Relaxed structures: Pb2SnS3

Films of Pb2SnS3 with (010) faces were cut to different thicknesses. Each has the bulk's composition, and bare surfaces. Indices refer to the conventional cell of the ordered crystal (Pmmn). On the cubic axes of the simpler crystal in which Sn and Pb aren't told apart, (010) is of the type {110}. The in-plane lattice was held at the bulk's, and all atoms relaxed.

The (010) surface of Pb2SnS3 (Pmmn), 6.2 Å film, relaxed in HSE06:
6
Lattice="6.1382 0 0 0 4.1861 0 0 0 17.1613" pbc="T T F"
Pb 1.253 2.093 6.589
S 4.899 2.093 6.689
S 1.391 0 8.581
Sn 4.697 0 8.581
S 4.899 2.093 10.472
Pb 1.253 2.093 10.572

The (010) surface of Pb2SnS3 (Pmmn), 6.2 Å film, relaxed in PBEsol:
6
Lattice="5.8818 0 0 0 4.1264 0 0 0 17.1613" pbc="T T F"
Pb 1.262 2.063 6.582
S 4.607 2.063 6.729
S 1.458 0 8.581
Sn 4.43 0 8.581
S 4.607 2.063 10.432
Pb 1.262 2.063 10.58

The (010) surface of Pb2SnS3 (Pmmn), 6.2 Å film, relaxed in r2SCAN:
6
Lattice="6.0795 0 0 0 4.1857 0 0 0 17.1613" pbc="T T F"
Pb 1.261 2.093 6.578
S 4.828 2.093 6.696
S 1.41 0 8.581
Sn 4.629 0 8.581
S 4.828 2.093 10.465
Pb 1.261 2.093 10.584

The (010) surface of Pb2SnS3 (Pmmn), 12.4 Å film, relaxed in HSE06:
12
Lattice="6.1382 0 0 0 4.1861 0 0 0 23.3559" pbc="T T F"
Pb 0.658 2.093 6.424
S 3.337 2.093 6.896
S 0.181 0 8.102
Sn 3.724 0 8.541
Pb 1.342 2.093 10.618
S 4.686 2.093 10.955
S 1.452 0 12.401
Pb 4.797 0 12.738
Sn 2.414 2.093 14.815
S 5.957 2.093 15.254
S 2.801 0 16.46
Pb 5.48 0 16.932

The (010) surface of Pb2SnS3 (Pmmn), 12.4 Å film, relaxed in PBEsol:
12
Lattice="5.8818 0 0 0 4.1264 0 0 0 23.3559" pbc="T T F"
Pb 0.508 2.063 6.539
S 3.251 2.063 6.979
S 0.233 0 8.269
Sn 3.51 0 8.665
Pb 1.363 2.063 10.606
S 4.426 2.063 10.931
S 1.456 0 12.425
Pb 4.519 0 12.75
Sn 2.372 2.063 14.69
S 5.649 2.063 15.087
S 2.631 0 16.377
Pb 5.374 0 16.817

The (010) surface of Pb2SnS3 (Pmmn), 12.4 Å film, relaxed in r2SCAN:
12
Lattice="6.0795 0 0 0 4.1857 0 0 0 23.3559" pbc="T T F"
Pb 0.613 2.093 6.405
S 3.31 2.093 6.879
S 0.181 0 8.103
Sn 3.669 0 8.533
Pb 1.358 2.093 10.612
S 4.62 2.093 10.952
S 1.46 0 12.404
Pb 4.722 0 12.744
Sn 2.411 2.093 14.823
S 5.898 2.093 15.253
S 2.769 0 16.477
Pb 5.467 0 16.95

The (010) surface of Pb2SnS3 (Pmmn), 18.6 Å film, relaxed in HSE06:
18
Lattice="6.1382 0 0 0 4.1861 0 0 0 29.5505" pbc="T T F"
Pb 0.66 2.093 6.421
S 4.156 2.093 6.861
S 0.811 0 8.171
Sn 4.319 0 8.564
Pb 1.739 2.093 10.624
S 5.227 2.093 10.757
S 1.953 0 12.586
Pb 5.035 0 12.658
Sn 1.878 2.093 14.775
S 5.546 2.093 14.775
Pb 5.035 0 16.893
S 1.953 0 16.964
S 5.227 2.093 18.793
Pb 1.739 2.093 18.926
Sn 4.319 0 20.986
S 0.811 0 21.38
S 4.156 2.093 22.69
Pb 0.66 2.093 23.13

The (010) surface of Pb2SnS3 (Pmmn), 18.6 Å film, relaxed in PBEsol:
18
Lattice="5.8818 0 0 0 4.1264 0 0 0 29.5505" pbc="T T F"
Pb 0.773 2.063 6.549
S 3.902 2.063 6.951
S 0.835 0 8.317
Sn 4.055 0 8.671
Pb 1.727 2.063 10.632
S 4.935 2.063 10.758
S 1.904 0 12.644
Pb 4.818 0 12.688
Sn 1.831 2.063 14.775
S 5.184 2.063 14.775
S 1.904 0 16.907
Pb 4.818 0 16.863
S 4.935 2.063 18.793
Pb 1.727 2.063 18.919
Sn 4.055 0 20.879
S 0.835 0 21.234
S 3.902 2.063 22.599
Pb 0.773 2.063 23.002

The (010) surface of Pb2SnS3 (Pmmn), 18.6 Å film, relaxed in r2SCAN:
18
Lattice="6.0795 0 0 0 4.1857 0 0 0 29.5505" pbc="T T F"
Pb 0.661 2.093 6.402
S 4.067 2.093 6.862
S 0.797 0 8.158
Sn 4.244 0 8.568
Pb 1.751 2.093 10.604
S 5.168 2.093 10.754
S 1.96 0 12.579
Pb 4.986 0 12.664
Sn 1.907 2.093 14.775
S 5.516 2.093 14.775
Pb 4.986 0 16.887
S 1.96 0 16.971
S 5.168 2.093 18.797
Pb 1.751 2.093 18.946
Sn 4.244 0 20.983
S 0.797 0 21.392
S 4.067 2.093 22.689
Pb 0.661 2.093 23.148
